Relaxed structures: PtSi

The amount of Zr in PtSi was varied, by putting it in place of one Pt atom in cells of 32, 16 and 8 atoms. In each cell the atoms and the lattice relaxed.

PtSi (Pnma), relaxed in r2SCAN+SOC (our DFT code):
{"group": "Pnma", "cell": {"a": 5.609, "b": 3.608, "c": 5.944}, "sites": [["Pt", "4c", 0.0065, 0.25, 0.8062], ["Si", "4c", 0.1777, 0.75, 0.5825]]}

PtSi (Pnma), relaxed in rev-vdW-DF2 (CP2K):
{"group": "Pnma", "cell": {"a": 5.656, "b": 3.639, "c": 5.973}, "sites": [["Pt", "4c", 0.0049, 0.25, 0.8067], ["Si", "4c", 0.1794, 0.75, 0.585]]}

Zr substituting for Pt in PtSi (Pnma), 6.25% Zr, relaxed in r2SCAN (our DFT code):
32
Lattice="-5.6356 0 6.0558 5.6177 0 6.039 5.6266 7.1911 -0.0084" pbc="T T T"
Pt 5.576 6.319 1.219
Pt 2.785 2.785 1.716
Si 4.619 4.443 2.53
Si -1.05 0.899 2.589
Si 0.905 2.814 3.502
Si 6.531 6.175 3.494
Zr 2.707 0.899 3.997
Pt 2.826 4.299 4.191
Pt -2.794 0.899 4.276
Pt -0.002 0.899 4.852
Pt 5.623 4.439 4.897
Pt -0.004 4.55 4.905
Si -1.799 2.779 5.541
Si 3.827 6.21 5.533
Si 3.815 2.62 5.648
Si 9.441 6.369 5.639
Si 1.901 0.899 6.548
Si 1.807 4.44 6.489
Si 7.434 4.549 6.48
Si -3.817 0.899 6.58
Pt 0.03 2.695 7.199
Pt 5.656 6.294 7.191
Pt 5.567 2.67 7.267
Pt 2.776 6.204 7.763
Pt 2.792 2.738 7.999
Pt 8.419 6.251 7.991
Si -0.907 0.899 8.499
Si 4.61 4.546 8.578
Si 1 2.69 9.575
Si 6.627 6.299 9.566
Pt 2.817 4.69 10.238
Pt 0.021 0.899 10.891

Zr substituting for Pt in PtSi (Pnma), 6.25% Zr, relaxed in PBEsol (our DFT code):
32
Lattice="-5.6038 0 6.0261 5.5788 0 6.0027 5.5913 7.1773 -0.0117" pbc="T T T"
Pt 5.568 6.301 1.193
Pt 2.791 2.776 1.717
Si 4.593 4.435 2.505
Si -1.046 0.897 2.557
Si 0.89 2.803 3.493
Si 6.481 6.169 3.482
Zr 2.671 0.897 3.966
Pt -2.802 0.897 4.245
Pt 2.788 4.293 4.157
Pt -0.036 0.897 4.836
Pt 5.566 4.432 4.878
Pt -0.025 4.539 4.89
Si -1.797 2.774 5.498
Si 3.795 6.198 5.486
Si 3.784 2.609 5.604
Si 9.375 6.363 5.592
Si 1.881 0.897 6.511
Si 1.795 4.432 6.465
Si 7.386 4.539 6.453
Si -3.793 0.897 6.558
Pt 5.635 6.289 7.14
Pt 0.043 2.683 7.151
Pt 5.555 2.671 7.207
Pt 2.779 6.196 7.732
Pt 2.793 2.731 7.965
Pt 8.384 6.241 7.953
Si -0.921 0.897 8.45
Si 4.581 4.537 8.519
Si 0.991 2.691 9.533
Si 6.582 6.28 9.521
Pt 2.775 4.679 10.172
Pt -0.002 0.897 10.844

Zr substituting for Pt in PtSi (Pnma), 6.25% Zr, relaxed in r2SCAN+SOC (our DFT code):
32
Lattice="-5.6282 0 6.0418 5.6098 0 6.0246 5.619 7.1987 -0.0086" pbc="T T T"
Pt 5.57 6.32 1.214
Pt 2.782 2.787 1.713
Si 4.613 4.447 2.522
Si -1.046 0.9 2.578
Si 0.901 2.815 3.495
Si 6.52 6.183 3.486
Zr 2.706 0.9 3.985
Pt 2.822 4.3 4.181
Pt -2.789 0.9 4.265
Pt -0.001 0.9 4.841
Pt 5.614 4.446 4.886
Pt -0.005 4.552 4.894
Si -1.801 2.782 5.524
Si 3.818 6.216 5.516
Si 3.808 2.622 5.634
Si 9.427 6.377 5.626
Si 1.899 0.9 6.534
Si 1.806 4.443 6.478
Si 7.425 4.555 6.469
Si -3.811 0.9 6.568
Pt 0.03 2.698 7.18
Pt 5.561 2.678 7.247
Pt 5.649 6.3 7.171
Pt 2.772 6.211 7.746
Pt 2.787 2.739 7.984
Pt 8.406 6.259 7.975
Si -0.902 0.9 8.475
Si 4.603 4.551 8.555
Si 6.616 6.304 9.547
Si 0.997 2.694 9.556
Pt 2.813 4.698 10.214
Pt 0.02 0.9 10.868

Zr substituting for Pt in PtSi (Pnma), 6.25% Zr, relaxed in HSE06 (our DFT code):
32
Lattice="-5.6206 0 6.0381 5.5882 0 6.0079 5.6044 7.1655 -0.0151" pbc="T T T"
Pt 5.558 6.306 1.201
Pt 2.78 2.78 1.707
Si 4.604 4.425 2.506
Si -1.049 0.896 2.583
Si 0.891 2.807 3.501
Si 6.496 6.15 3.486
Zr 2.672 0.896 3.97
Pt 2.804 4.289 4.159
Pt -2.802 0.896 4.253
Pt -0.036 0.896 4.847
Pt 5.588 4.418 4.881
Pt -0.016 4.539 4.896
Si -1.801 2.772 5.517
Si 3.804 6.185 5.502
Si 3.79 2.609 5.609
Si 9.394 6.348 5.594
Si 7.403 4.534 6.443
Si 1.89 0.896 6.52
Si 1.798 4.423 6.459
Si -3.8 0.896 6.56
Pt 0.036 2.677 7.166
Pt 5.542 2.651 7.224
Pt 5.64 6.28 7.151
Pt 2.764 6.177 7.73
Pt 2.782 2.731 7.971
Pt 8.387 6.226 7.956
Si -0.93 0.896 8.469
Si 4.588 4.532 8.529
Si 0.988 2.68 9.538
Si 6.592 6.277 9.523
Pt 2.788 4.668 10.182
Pt 0.007 0.896 10.859

Zr substituting for Pt in PtSi (Pnma), 6.25% Zr, relaxed in HSEsol (our DFT code):
32
Lattice="-5.5764 0 5.999 5.5403 0 5.9653 5.5584 7.1397 -0.0168" pbc="T T T"
Pt 5.526 6.28 1.185
Pt 2.766 2.766 1.702
Si 4.567 4.408 2.485
Si -1.038 0.892 2.559
Si 0.879 2.795 3.483
Si 6.438 6.129 3.466
Zr 2.64 0.892 3.939
Pt 2.773 4.274 4.126
Pt -2.79 0.892 4.221
Pt -0.05 0.892 4.819
Pt 5.533 4.403 4.851
Pt -0.025 4.522 4.867
Si -1.792 2.761 5.473
Si 3.767 6.163 5.457
Si 9.315 6.326 5.549
Si 3.757 2.598 5.566
Si 1.784 4.407 6.42
Si 7.342 4.517 6.403
Si -3.77 0.892 6.52
Si 1.87 0.892 6.478
Pt 0.038 2.664 7.113
Pt 5.596 6.26 7.096
Pt 5.508 2.645 7.167
Pt 2.748 6.159 7.684
Pt 2.768 2.72 7.92
Pt 8.327 6.205 7.903
Si -0.931 0.892 8.409
Si 4.549 4.516 8.467
Si 0.976 2.672 9.476
Si 6.535 6.252 9.459
Pt 2.755 4.651 10.109
Pt -0.004 0.892 10.788

Zr substituting for Pt in PtSi (Pnma), 12.5% Zr, relaxed in r2SCAN (our DFT code):
16
Lattice="-5.6526 -3.5794 -0.0159 5.6526 -3.5794 0.0159 0.0169 -3.5794 6.161" pbc="T T T"
Si 1.86 -2.685 0.404
Si 1.841 -6.264 0.6
Pt 0.011 -4.478 1.18
Pt 0.011 -0.891 1.18
Pt -2.829 -4.607 1.899
Pt 2.823 -4.341 1.915
Si -0.85 -2.685 2.526
Si -1.036 -6.264 2.599
Si 0.933 -8.16 3.528
Si 0.933 -4.368 3.528
Zr 2.772 -6.264 4.084
Pt -2.789 -6.264 4.431
Pt 0.029 -6.264 4.904
Pt 0.022 -9.843 4.967
Si -1.798 -8.089 5.771
Si 3.855 -8.018 5.787

Zr substituting for Pt in PtSi (Pnma), 12.5% Zr, relaxed in PBEsol (our DFT code):
16
Lattice="-5.6224 -3.5604 -0.0047 5.6224 -3.5604 0.0047 0.0047 -3.5604 6.1288" pbc="T T T"
Si 1.846 -2.67 0.392
Si 1.836 -6.231 0.608
Pt 0.034 -4.445 1.164
Pt 0.034 -0.896 1.164
Pt -2.789 -4.592 1.904
Pt 2.833 -4.309 1.909
Si -0.887 -2.67 2.504
Si -1.01 -6.231 2.586
Si 0.926 -8.125 3.518
Si 0.926 -4.336 3.518
Zr 2.722 -6.231 4.047
Pt -2.811 -6.231 4.403
Pt -0.019 -6.231 4.892
Pt -0.009 -9.791 4.961
Si -1.798 -8.054 5.729
Si 3.825 -7.968 5.734

Zr substituting for Pt in PtSi (Pnma), 12.5% Zr, relaxed in r2SCAN+SOC (our DFT code):
16
Lattice="-5.6465 -3.5842 -0.0164 5.6465 -3.5842 0.0164 0.0175 -3.5842 6.1454" pbc="T T T"
Si 1.859 -2.688 0.412
Si 1.839 -6.272 0.602
Pt 0.014 -4.484 1.174
Pt 0.014 -0.893 1.174
Pt -2.825 -4.608 1.898
Pt 2.822 -4.352 1.914
Si -0.852 -2.688 2.513
Si -1.035 -6.272 2.59
Si 0.929 -8.169 3.519
Si 0.929 -4.376 3.519
Zr 2.768 -6.272 4.075
Pt -2.785 -6.272 4.422
Pt 0.032 -6.272 4.891
Pt 0.023 -9.857 4.952
Si -1.796 -8.101 5.755
Si 3.851 -8.028 5.772

Zr substituting for Pt in PtSi (Pnma), 12.5% Zr, relaxed in HSE06 (our DFT code):
16
Lattice="-5.6263 -3.5648 -0.0166 5.6263 -3.5648 0.0166 0.0176 -3.5648 6.1444" pbc="T T T"
Si 1.854 -2.674 0.377
Si 1.848 -6.238 0.617
Pt 0.014 -4.453 1.172
Pt 0.014 -0.894 1.172
Pt -2.812 -4.615 1.894
Pt 2.815 -4.297 1.91
Si -0.85 -2.674 2.522
Si -1.018 -6.238 2.59
Si 0.93 -8.132 3.525
Si 0.93 -4.345 3.525
Zr 2.753 -6.238 4.058
Pt -2.785 -6.238 4.416
Pt 0.002 -6.238 4.903
Pt 0.036 -9.803 4.979
Si -1.795 -8.067 5.748
Si 3.832 -7.975 5.765

Zr substituting for Pt in PtSi (Pnma), 12.5% Zr, relaxed in HSEsol (our DFT code):
16
Lattice="-5.5779 -3.5521 -0.008 5.5779 -3.5521 0.008 0.0083 -3.5521 6.1026" pbc="T T T"
Si 1.84 -2.664 0.368
Si 1.829 -6.216 0.617
Pt 0.023 -4.432 1.164
Pt 0.023 -0.896 1.164
Pt -2.776 -4.602 1.885
Pt 2.802 -4.278 1.893
Si -0.861 -2.664 2.503
Si -0.999 -6.216 2.575
Si 0.92 -8.109 3.508
Si 0.92 -4.323 3.508
Zr 2.705 -6.216 4.017
Pt -2.782 -6.216 4.389
Pt -0.028 -6.216 4.876
Pt 0.022 -9.768 4.954
Si -1.786 -8.043 5.701
Si 3.792 -7.941 5.709

Zr substituting for Pt in PtSi (Pnma), 25% Zr, relaxed in r2SCAN (our DFT code):
8
Lattice="0 -3.6464 0 -5.7009 0 -0.0299 -0.0314 0 -6.2464" pbc="T T T"
Si -3.876 -2.735 -5.7
Pt -5.659 -0.912 -5.056
Pt -2.877 -0.912 -4.26
Si -0.975 -2.735 -3.744
Si -4.862 -0.912 -2.719
Zr -2.91 -2.735 -1.95
Pt -5.706 -2.735 -1.364
Si -1.766 -0.912 -0.342

Zr substituting for Pt in PtSi (Pnma), 25% Zr, relaxed in PBEsol (our DFT code):
8
Lattice="0 -3.6218 0 -5.6856 0 -0.0053 -0.0047 0 -6.1844" pbc="T T T"
Si -3.828 -2.716 -5.634
Pt -5.604 -0.905 -5.002
Pt -2.831 -0.905 -4.203
Si -0.954 -2.716 -3.704
Si -4.843 -0.905 -2.646
Zr -2.911 -2.716 -1.945
Pt -0.02 -2.716 -1.279
Si -1.771 -0.905 -0.346

Zr substituting for Pt in PtSi (Pnma), 25% Zr, relaxed in LDA (GPAW):
8
Lattice="0 -3.6077 0 -5.6558 0 -0.0014 -0.0005 0 -6.1416" pbc="T T T"
Si -3.81 -2.706 -5.592
Pt -5.573 -0.902 -4.959
Pt -2.813 -0.902 -4.179
Si -0.95 -2.706 -3.675
Si -4.807 -0.902 -2.614
Zr -2.896 -2.706 -1.933
Pt -0.02 -2.706 -1.264
Si -1.755 -0.902 -0.355

Zr substituting for Pt in PtSi (Pnma), 25% Zr, relaxed in r2SCAN+SOC (our DFT code):
8
Lattice="0 -3.6481 0 -5.6951 0 -0.031 -0.0327 0 -6.2352" pbc="T T T"
Si -3.871 -2.736 -5.686
Pt -5.653 -0.912 -5.051
Pt -2.874 -0.912 -4.251
Si -0.974 -2.736 -3.74
Si -4.861 -0.912 -2.715
Zr -2.909 -2.736 -1.95
Pt -0.007 -2.736 -1.328
Si -1.763 -0.912 -0.343

Zr substituting for Pt in PtSi (Pnma), 25% Zr, relaxed in HSE06 (our DFT code):
8
Lattice="0 -3.6323 0 -5.6768 0 -0.0522 -0.0559 0 -6.2271" pbc="T T T"
Si -3.862 -2.724 -5.696
Pt -5.652 -0.908 -5.082
Pt -2.884 -0.908 -4.248
Si -0.992 -2.724 -3.746
Si -4.867 -0.908 -2.741
Zr -2.906 -2.724 -1.948
Pt -5.679 -2.724 -1.359
Si -1.767 -0.908 -0.349

Zr substituting for Pt in PtSi (Pnma), 25% Zr, relaxed in HSEsol (our DFT code):
8
Lattice="0 -3.6106 0 -5.6421 0 -0.0427 -0.0454 0 -6.1825" pbc="T T T"
Si -3.826 -2.708 -5.649
Pt -5.602 -0.903 -5.047
Pt -2.852 -0.903 -4.205
Si -0.976 -2.708 -3.719
Si -4.836 -0.903 -2.709
Zr -2.89 -2.708 -1.937
Pt -5.648 -2.708 -1.334
Si -1.763 -0.903 -0.343

Zr substituting for Pt in PtSi (Pnma), 25% Zr, relaxed in rev-vdW-DF2 (CP2K):
8
Lattice="0 -3.6836 0 -5.7667 0 -0.0134 -0.0139 0 -6.2082" pbc="T T T"
Si -3.928 -2.763 -5.638
Pt -5.702 -0.921 -5.005
Pt -2.889 -0.921 -4.244
Si -0.989 -2.763 -3.727
Si -4.896 -0.921 -2.645
Zr -2.953 -2.763 -1.946
Pt -0.019 -2.763 -1.291
Si -1.747 -0.921 -0.388
